Relaxed structures: LaZnAl

One point defect at a time was put into LaZnAl: Al vacancy; Zn-on-Al antisite; C interstitial. The perfect cell has 24 atoms. Its lattice was held, and the atoms relaxed.

A neutral Al vacancy in LaZnAl (C2/m), 24-atom cell, relaxed in r2SCAN:
23
Lattice="-5.3299 4.6644 5.5284 5.3299 4.6644 -5.5284 -5.4063 -4.6644 -5.5257" pbc="T T T"
Al 1.405 2.317 -7.73
La -1.617 2.23 -6.768
La -3.774 0 -4.451
La 1.504 2.33 -4.381
La -3.878 4.664 -4.407
Zn -5.906 -2.285 -4.292
Zn -5.906 2.285 -4.292
Zn -0.597 4.664 -4.294
Zn -0.575 0 -4.248
Al -6.855 0 -3.289
Al -1.537 2.335 -3.339
Al -3.925 2.347 -2.202
Al 1.4 4.664 -2.221
Zn -4.892 0 -1.25
Zn 0.536 2.309 -1.245
La -6.947 2.435 -1.239
Zn 0.536 7.02 -1.245
La -1.607 0 -1.078
Zn -4.615 4.664 -1.071
La -1.536 4.664 -1.089
La -3.826 2.335 1.147
Al -6.867 2.33 2.189
Al -3.874 4.664 3.322

A neutral Al vacancy in LaZnAl (C2/m), 24-atom cell, relaxed in PBEsol:
23
Lattice="-5.2588 4.6038 5.4602 5.2588 4.6038 -5.4602 -5.3334 -4.6038 -5.457" pbc="T T T"
Al 1.378 2.297 -7.642
La -1.611 2.207 -6.652
La -3.717 0 -4.417
La 1.51 2.29 -4.354
La -3.801 4.604 -4.37
Zn -0.581 4.604 -4.256
Zn -5.822 -2.266 -4.227
Zn -0.563 0 -4.201
Zn -5.822 2.266 -4.227
Al -1.492 2.301 -3.292
Al -6.759 0 -3.244
Al -3.881 2.307 -2.182
Al 1.386 4.604 -2.219
Zn -4.821 0 -1.225
Zn 0.521 2.28 -1.224
La -6.87 2.397 -1.191
Zn 0.521 6.927 -1.224
Zn -4.588 4.604 -1.078
La -1.536 4.604 -1.061
La -1.606 0 -1.024
La -3.749 2.314 1.106
Al -6.751 2.303 2.168
Al -3.842 4.604 3.282

A neutral Zn-on-Al antisite in LaZnAl (C2/m), 24-atom cell, relaxed in r2SCAN:
24
Lattice="-5.3299 4.6644 5.5284 5.3299 4.6644 -5.5284 -5.4063 -4.6644 -5.5257" pbc="T T T"
Zn -1.548 0 -8.865
Al 1.427 2.331 -7.73
La -1.609 2.309 -6.681
La -3.836 0 -4.408
La 1.529 2.335 -4.396
La -3.885 4.664 -4.382
Zn -5.946 -2.342 -4.273
Zn -0.568 0 -4.277
Zn -5.946 2.342 -4.273
Zn -0.58 4.664 -4.282
Al -6.868 0 -3.316
Al -1.508 2.327 -3.318
Al -3.903 2.334 -2.202
Al 1.498 4.664 -2.217
Zn -4.847 0 -1.249
Zn 0.541 2.334 -1.25
La -6.939 2.355 -1.152
Zn -4.808 4.664 -1.232
Zn 0.541 6.995 -1.25
La -1.568 0 -1.09
La -1.544 4.664 -1.128
La -3.801 2.329 1.133
Al -6.838 2.337 2.21
Al -3.868 4.664 3.316

A neutral Zn-on-Al antisite in LaZnAl (C2/m), 24-atom cell, relaxed in PBEsol:
24
Lattice="-5.2588 4.6038 5.4602 5.2588 4.6038 -5.4602 -5.3334 -4.6038 -5.457" pbc="T T T"
Zn -1.502 0 -8.74
Al 1.389 2.303 -7.645
La -1.613 2.282 -6.568
La -3.759 0 -4.381
La 1.535 2.305 -4.371
La -3.802 4.604 -4.357
Zn -5.857 -2.313 -4.223
Zn -0.552 0 -4.237
Zn -5.857 2.313 -4.223
Zn -0.564 4.604 -4.237
Al -6.76 0 -3.266
Al -1.466 2.296 -3.269
Al -3.87 2.301 -2.185
Al 1.461 4.604 -2.2
Zn -4.789 0 -1.223
Zn 0.523 2.302 -1.225
Zn -4.757 4.604 -1.217
Zn 0.523 6.905 -1.225
La -6.872 2.322 -1.108
La -1.552 4.604 -1.088
La -1.575 0 -1.046
La -3.724 2.299 1.09
Al -6.725 2.308 2.192
Al -3.838 4.604 3.265

A neutral C interstitial in LaZnAl (C2/m), 24-atom cell, relaxed in r2SCAN:
25
Lattice="-5.3299 4.6644 5.5284 5.3299 4.6644 -5.5284 -5.4063 -4.6644 -5.5257" pbc="T T T"
Al -1.491 0.016 -8.835
Al 1.424 2.332 -7.741
La -1.664 2.332 -6.629
La 1.57 2.332 -4.458
Zn -5.861 -2.332 -4.404
La -3.789 0.068 -4.448
La -3.789 4.597 -4.448
Zn -0.525 0.005 -4.305
Zn -5.988 2.332 -4.261
Zn -0.525 4.66 -4.305
C -3.498 -2.332 -4.184
Al -6.821 -0.016 -3.307
Al -1.496 2.332 -3.348
Al 1.478 4.67 -2.27
Al -3.906 2.332 -2.162
Zn 0.519 2.332 -1.373
Zn -4.856 0 -1.255
Zn -4.856 4.664 -1.255
Zn 0.509 6.997 -1.276
La -1.547 0.011 -1.158
La -1.547 4.653 -1.158
La -7.032 2.332 -1.052
La -3.772 2.332 1.095
Al -6.891 2.332 2.074
Al -3.852 4.659 3.258

A neutral C interstitial in LaZnAl (C2/m), 24-atom cell, relaxed in PBEsol:
25
Lattice="-5.2588 4.6038 5.4602 5.2588 4.6038 -5.4602 -5.3334 -4.6038 -5.457" pbc="T T T"
Al -1.453 0.021 -8.72
Al 1.375 2.302 -7.665
La -1.663 2.302 -6.518
La -3.722 0.092 -4.417
La 1.563 2.302 -4.427
La -3.722 4.512 -4.417
Zn -5.762 -2.302 -4.341
Zn -0.516 0.003 -4.257
Zn -0.516 4.601 -4.257
C -3.453 -2.302 -4.185
Zn -5.913 2.302 -4.222
Al -6.712 -0.021 -3.26
Al -1.451 2.302 -3.285
Al 1.442 4.606 -2.245
Al -3.874 2.302 -2.139
Zn 0.524 2.302 -1.322
Zn 0.49 6.906 -1.263
Zn -4.794 0 -1.228
Zn -4.794 4.604 -1.228
La -1.55 0.004 -1.118
La -1.55 4.6 -1.118
La -6.948 2.302 -1.022
La -3.684 2.302 1.061
Al -6.782 2.302 2.061
Al -3.817 4.601 3.215
